Relaxed structures: Ga3Al2P5

In Ga3Al2P5, one P atom in 15 (site 3 of 3) was replaced by Si, Sn or Sb. All runs used one cell of 30 atoms, in which the atoms and the lattice relaxed.

Ga3Al2P5 (C2), relaxed in r2SCAN:
{"group": "C2", "cell": {"a": 12.215, "b": 5.463, "c": 8.637, "beta": 134.99}, "sites": [["Al", "4c", 0.0999, 0.5003, 0.7998], ["Ga", "2a", 0, 0.9999, 0], ["Ga", "4c", 0.2003, 0.9999, 0.5999], ["P", "2b", 0, 0.7508, 0.5], ["P", "4c", 0.1, 0.2496, 0.3], ["P", "4c", 0.2, 0.7499, 0.1003]]}

Ga3Al2P5 (C2), relaxed in PBEsol:
{"group": "C2", "cell": {"a": 12.191, "b": 5.452, "c": 8.62, "beta": 134.99}, "sites": [["Al", "4c", 0.0998, 0.5002, 0.7998], ["Ga", "2a", 0, 0, 0], ["Ga", "4c", 0.2004, 0.9998, 0.5999], ["P", "2b", 0, 0.7516, 0.5], ["P", "4c", 0.1002, 0.2492, 0.3001], ["P", "4c", 0.1999, 0.7499, 0.1005]]}

Ga3Al2P5 (C2), relaxed in r2SCAN+SOC:
{"group": "C2", "cell": {"a": 12.215, "b": 5.463, "c": 8.637, "beta": 134.99}, "sites": [["Al", "4c", 0.0999, 0.5003, 0.7998], ["Ga", "2a", 0, 0.9999, 0], ["Ga", "4c", 0.2003, 0.9999, 0.5999], ["P", "2b", 0, 0.7508, 0.5], ["P", "4c", 0.1, 0.2496, 0.3], ["P", "4c", 0.2, 0.7499, 0.1003]]}

Si substituting for P (site 3 of 3) in Ga3Al2P5 (C2), 1 in 15, relaxed in r2SCAN:
30
Lattice="-6.1221 -0.0077 6.1353 6.1328 0.006 6.1459 -6.1183 8.1777 -0.0065" pbc="T T T"
Al -2.433 2.74 1.222
P -0.605 1.36 1.842
Ga -4.891 5.448 2.432
P -3.064 4.086 3.071
Ga -1.224 5.465 3.694
Ga -7.313 8.173 3.68
P 0.613 4.081 4.316
P -5.482 6.801 4.271
Al 2.456 0.004 4.916
Al -3.674 2.731 4.909
P -1.824 1.372 5.513
P -7.945 4.072 5.499
P -1.844 6.806 5.549
Ga -6.119 5.462 6.113
Ga -0.009 8.18 6.131
Ga 0.021 2.715 6.155
P -10.431 6.804 6.723
P 1.865 1.37 6.768
P -4.275 4.085 6.758
Al -2.49 0.011 7.341
Al -2.444 5.457 7.391
P -0.6 4.085 7.984
Si -6.715 6.804 7.982
Ga -4.908 2.735 8.596
Ga -4.876 8.172 8.601
P -3.065 1.366 9.204
P -3.023 6.832 9.23
Ga -1.211 2.711 9.811
P 0.627 1.365 10.45
Al -3.66 5.444 11.042

Si substituting for P (site 3 of 3) in Ga3Al2P5 (C2), 1 in 15, relaxed in PBEsol:
30
Lattice="-6.1109 -0.0065 6.1231 6.1206 0.0064 6.1328 -6.1071 8.157 -0.0049" pbc="T T T"
Al -2.427 2.734 1.22
P -0.603 1.354 1.839
Ga -4.882 5.435 2.425
P -3.058 4.08 3.065
Ga -1.223 5.451 3.689
Ga -7.295 8.152 3.675
P 0.607 4.07 4.307
P -5.471 6.781 4.262
Al 2.45 0.006 4.905
Al -3.667 2.724 4.9
P -1.817 1.369 5.5
P -7.926 4.063 5.486
P -1.841 6.789 5.537
Ga 0.021 2.708 6.143
Ga -6.106 5.448 6.101
Ga -0.012 8.16 6.119
P -4.271 4.076 6.746
P -10.416 6.789 6.71
P 1.859 1.366 6.757
Al -2.486 0.01 7.327
Al -2.442 5.445 7.38
P -0.598 4.074 7.968
Si -6.703 6.787 7.966
Ga -4.902 2.731 8.58
Ga -4.867 8.152 8.586
P -3.062 1.368 9.184
P -3.018 6.821 9.215
Ga -1.21 2.703 9.79
P 0.623 1.36 10.428
Al -3.654 5.43 11.019

Si substituting for P (site 3 of 3) in Ga3Al2P5 (C2), 1 in 15, relaxed in r2SCAN+SOC:
30
Lattice="-6.1211 -0.0081 6.1349 6.1323 0.0057 6.1461 -6.1175 8.1779 -0.0072" pbc="T T T"
Al -2.433 2.74 1.222
P -0.605 1.36 1.842
Ga -4.89 5.448 2.431
P -3.063 4.086 3.07
Ga -1.223 5.465 3.693
Ga -7.312 8.173 3.679
P 0.613 4.08 4.316
P -5.481 6.801 4.27
Al 2.456 0.004 4.916
Al -3.674 2.731 4.908
P -1.824 1.372 5.513
P -7.944 4.072 5.499
P -1.843 6.806 5.548
Ga -6.118 5.462 6.112
Ga -0.009 8.18 6.131
Ga 0.021 2.714 6.155
P -10.429 6.804 6.723
P 1.865 1.369 6.768
P -4.274 4.085 6.758
Al -2.489 0.01 7.34
Al -2.443 5.457 7.391
P -0.599 4.084 7.984
Si -6.714 6.804 7.982
Ga -4.907 2.735 8.596
Ga -4.875 8.172 8.6
P -3.064 1.365 9.204
P -3.023 6.831 9.23
Ga -1.21 2.71 9.811
P 0.627 1.364 10.45
Al -3.659 5.443 11.041

Si substituting for P (site 3 of 3) in Ga3Al2P5 (C2), 1 in 15, relaxed in HSE06:
30
Lattice="-6.122 -0.0112 6.1364 6.1314 0.0033 6.1458 -6.117 8.2112 -0.01" pbc="T T T"
Al -2.435 2.751 1.221
P -0.608 1.367 1.841
Ga -4.888 5.471 2.431
P -3.066 4.095 3.071
Ga -1.222 5.474 3.688
Ga -7.317 8.206 3.677
P 0.617 4.095 4.318
P -5.481 6.832 4.272
Al 2.457 0.001 4.917
Al -3.675 2.741 4.908
P -1.83 1.378 5.514
P -7.949 4.086 5.501
P -1.844 6.83 5.545
Ga -6.119 5.472 6.111
Ga -0.01 8.211 6.126
Ga 0.021 2.722 6.153
P -10.423 6.831 6.722
P 1.87 1.373 6.764
P -4.271 4.097 6.757
Al -2.485 0.012 7.337
Al -2.445 5.476 7.386
P -0.602 4.101 7.982
Si -6.719 6.831 7.984
Ga 1.241 -0.002 8.604
Ga -4.906 2.74 8.598
P -3.065 1.36 9.205
P -3.026 6.848 9.227
Ga -1.214 2.717 9.809
P 0.628 1.369 10.454
Al -3.661 5.462 11.041

Sn substituting for P (site 3 of 3) in Ga3Al2P5 (C2), 1 in 15, relaxed in r2SCAN:
30
Lattice="-6.1557 -0.0113 6.1727 6.1699 0.0112 6.1869 -6.1478 8.2226 -0.0072" pbc="T T T"
Al -2.422 2.766 1.222
P -0.606 1.367 1.854
Ga -4.91 5.478 2.421
P -3.1 4.088 3.089
Ga -7.321 8.215 3.707
Ga -1.281 5.417 3.848
P -5.475 6.84 4.256
P 0.623 4.09 4.369
Al 2.472 0.006 4.95
Al -3.695 2.75 4.946
P -1.824 1.397 5.529
P -7.989 4.072 5.501
P -1.879 6.847 5.629
Ga -6.108 5.412 6.016
Ga 0.036 2.723 6.217
Ga -0.028 8.226 6.167
P -10.522 6.831 6.732
P 1.912 1.399 6.807
P -4.276 4.098 6.81
Al -2.642 0.092 7.328
Al -2.457 5.492 7.468
P -0.598 4.11 8.035
Sn -6.749 6.85 8.033
Ga 1.384 0.082 8.714
Ga -4.952 2.757 8.658
P -3.102 1.379 9.261
P -2.992 6.873 9.32
Ga -1.219 2.712 9.851
P 0.634 1.394 10.544
Al -3.674 5.472 11.107

Sn substituting for P (site 3 of 3) in Ga3Al2P5 (C2), 1 in 15, relaxed in PBEsol:
30
Lattice="-6.1432 -0.0065 6.159 6.1557 0.0084 6.1715 -6.1395 8.2045 -0.005" pbc="T T T"
Al -2.416 2.76 1.22
P -0.605 1.359 1.85
Ga -4.902 5.468 2.413
P -3.096 4.086 3.079
Ga -7.304 8.196 3.703
Ga -1.281 5.404 3.846
P -5.466 6.822 4.246
P 0.613 4.079 4.36
Al 2.465 0.009 4.936
Al -3.686 2.743 4.933
P -1.817 1.396 5.51
P -7.97 4.066 5.488
P -1.882 6.832 5.617
Ga -6.091 5.4 6.007
Ga 0.034 2.716 6.205
Ga -0.037 8.206 6.153
P -10.51 6.823 6.716
P 1.902 1.394 6.795
P -4.271 4.087 6.795
Al -2.638 0.098 7.311
Al -2.458 5.479 7.455
P -0.598 4.101 8.017
Sn -6.746 6.838 8.013
Ga -4.948 2.756 8.641
Ga 1.382 0.081 8.696
P -3.103 1.388 9.239
P -2.989 6.861 9.303
Ga -1.221 2.707 9.825
P 0.626 1.388 10.517
Al -3.67 5.459 11.084

Sn substituting for P (site 3 of 3) in Ga3Al2P5 (C2), 1 in 15, relaxed in r2SCAN+SOC:
30
Lattice="-6.1517 -0.0146 6.1749 6.1674 0.0142 6.1906 -6.1403 8.2177 -0.0082" pbc="T T T"
Al -2.42 2.765 1.222
P -0.605 1.365 1.854
Ga -4.905 5.473 2.422
P -3.097 4.084 3.091
Ga -7.314 8.211 3.707
Ga -1.279 5.415 3.848
P -5.468 6.837 4.257
P 0.626 4.087 4.37
Al -3.693 2.75 4.95
Al 2.471 0.006 4.953
P -1.821 1.395 5.534
P -7.984 4.065 5.501
P -1.872 6.843 5.632
Ga -6.107 5.409 6.013
Ga 0.039 2.724 6.22
Ga -0.022 8.224 6.17
P -10.51 6.821 6.735
P 1.914 1.4 6.81
P -4.273 4.098 6.815
Al -2.641 0.092 7.328
Al -2.453 5.492 7.472
P -0.595 4.109 8.04
Sn -6.735 6.841 8.039
Ga 1.384 0.09 8.718
Ga -4.947 2.752 8.66
P -3.096 1.373 9.264
P -2.987 6.87 9.324
Ga -1.216 2.711 9.855
P 0.637 1.394 10.551
Al -3.668 5.468 11.11

Sb substituting for P (site 3 of 3) in Ga3Al2P5 (C2), 1 in 15, relaxed in r2SCAN:
30
Lattice="-6.154 0.0007 6.156 6.1575 -0.0005 6.1595 -6.1565 8.2599 -0.0016" pbc="T T T"
Al -2.432 2.772 1.22
P -0.615 1.372 1.848
Ga -4.919 5.511 2.428
P -3.11 4.109 3.076
Ga -7.344 8.251 3.7
Ga -1.285 5.405 3.841
P -5.501 6.874 4.263
P 0.615 4.106 4.356
Al 2.463 0.001 4.926
Al -3.693 2.756 4.924
P -1.838 1.404 5.503
P -7.997 4.106 5.496
P -1.885 6.879 5.59
Ga -6.095 5.404 6.013
Ga -0.037 8.252 6.148
Ga 0.018 2.734 6.188
P -10.515 6.885 6.732
P 1.893 1.4 6.774
P -4.275 4.104 6.778
Al -2.621 0.115 7.324
Al -2.467 5.511 7.426
P -0.612 4.128 8.005
Sb -6.774 6.886 8.003
Ga -4.957 2.773 8.635
Ga 1.378 0.099 8.68
P -3.121 1.405 9.238
P -3.026 6.893 9.273
Ga -1.237 2.733 9.822
P 0.616 1.399 10.501
Al -3.689 5.507 11.08

Sb substituting for P (site 3 of 3) in Ga3Al2P5 (C2), 1 in 15, relaxed in PBEsol:
30
Lattice="-6.1406 0.0007 6.1427 6.1439 -0.0002 6.146 -6.1429 8.2414 -0.0013" pbc="T T T"
Al -2.424 2.767 1.218
P -0.611 1.365 1.844
Ga -4.908 5.5 2.421
P -3.105 4.103 3.068
Ga -7.325 8.231 3.694
Ga -1.284 5.392 3.836
P 0.612 4.095 4.347
P -5.488 6.856 4.253
Al 2.457 0.002 4.915
Al -3.685 2.749 4.913
P -1.828 1.402 5.487
P -7.976 4.096 5.481
P -1.881 6.863 5.578
Ga -6.079 5.391 5.998
Ga -0.039 8.233 6.134
Ga 0.019 2.728 6.176
P -10.495 6.869 6.716
P 1.888 1.397 6.761
P -4.266 4.093 6.767
Al -2.619 0.118 7.305
Al -2.463 5.5 7.413
P -0.609 4.118 7.988
Sb -6.76 6.87 7.986
Ga -4.95 2.767 8.618
Ga 1.376 0.101 8.663
P -3.115 1.407 9.218
P -3.019 6.882 9.256
Ga -1.234 2.726 9.799
P 0.611 1.394 10.479
Al -3.68 5.493 11.056

Sb substituting for P (site 3 of 3) in Ga3Al2P5 (C2), 1 in 15, relaxed in r2SCAN+SOC:
30
Lattice="-6.1538 0.0006 6.1558 6.1572 -0.0005 6.1592 -6.1562 8.2596 -0.0016" pbc="T T T"
Al -2.432 2.772 1.22
P -0.615 1.372 1.847
Ga -4.919 5.511 2.428
P -3.11 4.109 3.076
Ga -7.344 8.251 3.7
Ga -1.285 5.405 3.841
P -5.501 6.873 4.263
P 0.615 4.106 4.355
Al 2.463 0.001 4.926
Al -3.693 2.755 4.924
P -1.838 1.404 5.502
P -7.997 4.106 5.495
P -1.885 6.878 5.589
Ga -6.094 5.404 6.013
Ga -0.037 8.252 6.148
Ga 0.018 2.734 6.188
P -10.514 6.885 6.732
P 1.893 1.399 6.774
P -4.275 4.104 6.778
Al -2.621 0.115 7.324
Al -2.467 5.511 7.425
P -0.612 4.127 8.004
Sb -6.774 6.885 8.002
Ga -4.957 2.773 8.635
Ga 1.378 0.099 8.679
P -3.12 1.405 9.238
P -3.026 6.892 9.273
Ga -1.237 2.733 9.822
P 0.616 1.398 10.5
Al -3.688 5.506 11.08

Sb substituting for P (site 3 of 3) in Ga3Al2P5 (C2), 1 in 15, relaxed in HSE06:
30
Lattice="-6.161 0.0007 6.163 6.1646 -0.0007 6.1665 -6.1638 8.2685 -0.0017" pbc="T T T"
Al -2.436 2.775 1.221
P -0.618 1.376 1.849
Ga -4.923 5.517 2.43
P -3.113 4.108 3.079
Ga -7.355 8.26 3.705
Ga -1.288 5.411 3.845
P -5.506 6.884 4.269
P 0.619 4.112 4.361
Al 2.466 0 4.932
Al -3.697 2.758 4.93
P -1.843 1.405 5.512
P -8.01 4.11 5.504
P -1.89 6.886 5.597
Ga -6.102 5.411 6.021
Ga 0.018 2.737 6.195
Ga -0.036 8.261 6.155
P -10.523 6.893 6.738
P 1.898 1.401 6.779
P -4.277 4.108 6.783
Al -2.623 0.114 7.333
Al -2.471 5.516 7.433
P -0.615 4.135 8.013
Sb -6.784 6.895 8.012
Ga -4.961 2.776 8.644
Ga 1.381 0.099 8.689
P -3.124 1.401 9.248
P -3.031 6.894 9.283
Ga -1.24 2.737 9.834
P 0.619 1.402 10.513
Al -3.692 5.512 11.094
